Computed properties of BiAl3O6 (Pm)

This crystal was derived from GaAl3O6 (Pm; itself made from Al2O3 by substitution) by replacing Ga by Bi.

We optimised the atoms and lattice with plane-wave PBE in VASP, keeping the symmetry. We then ran the hybrid HSE06@PBE (GPAW) and rSCAN (VASP) on the result. For comparison we relaxed it with the machine-learned potential MACE-MPA-0.

Computing times, on virtual CPUs of a shared server
Method | k-points | One run
PBE (VASP) | 5×9×5 | not given
rSCAN (VASP) | 5×9×5 | not given
HSE06@PBE (GPAW) | 3×5×3 | 2.7 min on 4 CPUs
MACE-MPA-0 | n/a | under 1 s on 1 CPU
One run is the wall time to compute the 10-atom cell from scratch, at fixed geometry with those k-points, plus any analysis of its bands, orbitals and charges, which differs between methods.

An atom moved by 1.1 Å as the cell relaxed, so its bonds may not be those that it was built with. The cell's proportions changed by 27% as it relaxed. A machine-learned potential finds that this structure, once disturbed, distorts and gains at least 136 meV per atom. The HSE06@PBE k-mesh misses a band edge, which was reached by a step of 0.45 eV along the PBE bands. Spin-orbit coupling is left out of the properties listed below, though the crystal holds Bi.

The crystal is monoclinic (Pm). Its primitive cell in POSCAR format:
BiAl3O6
1.0
6.7571 0 0.0792
0 3.0665 0
-2.1617 0 5.8976
O Al Bi
6 3 1
Direct
0.9955 0 0.7894
0.277 0 0.2162
0.265 0 0.5982
0.4479 0.5 0.9633
0.9342 0.5 0.3473
0.6048 0.5 0.547
0.9798 0 0.4925
0.3021 0 0.9325
0.3246 0.5 0.4107
0.7632 0.5 0.8847

Property | Method and value
Band gap (eV) | PBE gives 0.26, HSE06@PBE gives 1.34, rSCAN gives 0.40
Formation energy (eV/atom) | PBE gives −2.300, MACE-MPA-0 gives −2.462
Volume per atom (Å³) | PBE gives 12.27, MACE-MPA-0 gives 12.32
Harmonic-mean electron mass (m_e) | rSCAN gives 0.794

At 0 K, MACE-MPA-0 finds it unstable against strain.